Magnetic moments of Gd2Fe3Si6 (Cmmm)

The starting structure is that of Er2Ni3B6 (Cmmm), with Er replaced by Gd, Ni replaced by Fe, and B replaced by Si.

Method
VASP relaxed the atoms and the lattice in PBE+U, with PBE PAW potentials (Si, Fe_pv, Gd), a 520 eV cutoff, Gaussian smearing of 0.1 eV, U = 6 eV on Gd f and 4×4×7 k-points along the computed cell's own vectors. The spins are collinear and spin–orbit coupling is left out, so no moment has an orbital part. An atom's moment is the part within a sphere round it, so the atoms' moments needn't add up to the cell's. In a test, such moments on V to Ni lay typically 0.2 to 0.4 μB from measured ordered moments. In a test, a search of spin orders like the one below ended with antiparallel spins for three in four known antiferromagnets, and with parallel ones for seven in eight ferromagnets.

Computing times, on virtual CPUs of a shared Intel Xeon server
Method | k-points | Work | Runs | Total CPU time
PBE+U (VASP) | 4×4×7 | 1 cell of 11 atoms, relaxed | 7 | 33 h
A total includes any relaxation, mostly from another method's geometry, and further runs for band edges, spin states, other properties or references, whose cells and meshes can differ.

The PBE+U formation energy is against the pure elements, each relaxed by the same method, and has no fitted corrections. In a test on known compounds, such values lay typically 0.05 eV per atom from measured enthalpies, and over 0.18 in one case of ten. It doesn't show whether the crystal is stable against other compounds.

Structure
The crystal is orthorhombic (Cmmm). Its 11-atom cell in fractional coordinates:
a, b, c = 6.983, 6.983, 3.659 Å; α, β, γ = 90°, 90°, 95.87°
Si 0.1187 0.1187 0.5
Si 0.8813 0.8813 0.5
Si 0.1602 0.4523 0.5
Si 0.8398 0.5477 0.5
Si 0.4523 0.1602 0.5
Si 0.5477 0.8398 0.5
Fe 0.7244 0.7244 0
Fe 0.2756 0.2756 0
Fe 0.5 0.5 0.5
Gd 0.7845 0.2155 0
Gd 0.2155 0.7845 0

Spin moments in μB, in the same order of atoms:
PBE+U: −0.01 −0.01 0.00 0.00 0.00 0.00 −0.23 −0.23 −1.91 6.90 6.90

Results
Property | Method and value
Net spin moment of the 11-atom cell | PBE+U gives 11.99 μB
Formation energy | PBE+U gives −0.373 eV/atom
Volume | PBE+U gives 16.14 Å³ per atom

In PBE+U the state given has antiparallel spins that don't cancel, and no gap or one of under 0.1 eV. Its spins started with sizes of 3 μB on Fe and 7 μB on Gd. The crystal was first relaxed from a start with the spin of Gd opposed to those of the 3d metals, and one other pattern of signs was then tried at that geometry. The first state is the one given. The other had parallel spins, with a net moment of 16.09 μB for this cell, and lay 4 meV per atom of Fe or Gd above it. So small a difference leaves the true order open. The relaxation kept the symmetry of the atoms and their starting spins. Any distortions of under 0.02 Å were then averaged out.